Crystal record: Zr2TaVN4 (P3m1)

This crystal was modelled from Zr2NbVN4 (P3m1; itself made from NbN by substitution) by replacing Nb by Ta.

Structure relaxed by r2SCAN in our DFT code. Relaxed separately: PBEsol (our DFT code).

Computing times, on virtual CPUs of a shared AMD EPYC server
Method | k-points | One run
r2SCAN (our DFT code) | 14×14×3 | 57 s on 1 CPU
PBEsol (our DFT code) | 14×14×3 | 28 s on 1 CPU
TPSS (VASP) | 14×14×3 | not given
MS-B86bl (VASP) | 14×14×3 | not given
HSE06 (our DFT code) | 11×11×3 | 52 s on 4 CPUs
HISS (our DFT code) | 11×11×3 | 54 s on 4 CPUs
PBEsol+DMFT (w2dynamics) | 18×18×4 | not given
One run is the wall time to compute the 8-atom cell from scratch, at fixed geometry with those k-points, plus any analysis of its bands, orbitals and charges, which differs between methods. DMFT's k-points and times are for primitive cells, which can have fewer atoms, and one run covers its bands and all the iterations of its loop.

The resistivity is only the part that phonons cause in a perfect, ordered crystal, by the Boltzmann equation with harmonic phonons and no thermal expansion. In tests, half of 74 compounds measured 1.1 to 2 times r2SCAN's value, or 1.2 to 2.1 times PBEsol's, in part from their defects. A quarter measured more, carbides often several times as much, and a few about a third less than was computed. Spin-orbit coupling is left out, and can matter with Ta: in tests with Ta, W, Re, Ir and Pt, leaving it out put the resistivity 4 to 36% low. With a mean free path under about 3 nm a real metal's resistivity begins to saturate. That is left out, and may be why PBEsol puts titanium's and vanadium's about 25% high. Vanadium's is 60% high in r2SCAN, which makes its coupling too strong. The mean over directions is the inverse of the mean conductivity, and is near a polycrystal's value.

The crystal is trigonal, P3m1 (No. 156), with a = 3.030 Å, c = 10.874 Å. Its sites are N 1a (0, 0, 0.2351), 1a (0, 0, 0.0054), 1a (0, 0, 0.7601), 1a (0, 0, 0.4980); V 1b (1/3, 2/3, 0.1258); Zr 1c (2/3, 1/3, 0.3698), 1b (1/3, 2/3, 0.6239); Ta 1c (2/3, 1/3, 0.8818).

At 0 K, r2SCAN finds no imaginary vibration in a supercell of 400 atoms.

Property | Method and value
Formation energy (eV/atom) | r2SCAN gives −1.457, PBEsol gives −1.468
Volume per atom (Å³) | r2SCAN gives 10.80, PBEsol gives 10.59
Resistivity from phonons at 300 K (mean over directions), in μΩ cm | r2SCAN gives 97.9, PBEsol gives 65.2
Bulk modulus (GPa) | PBEsol gives 294

It has no band gap in r2SCAN, and the states at the Fermi level are mainly Zr d and V d. It has none in HSE06 or HISS either. Dynamical mean-field theory (PBEsol+DMFT in w2dynamics; U = 5.8 eV and J = 0.64 eV on V d; a static U of 6 eV on N p) describes the paramagnet at 600 K. Such results depend on U and J, and some true Mott insulators stay metals. The paramagnet is a Fermi liquid. It has a mass enhancement of 1.2 and no large unscreened d moment.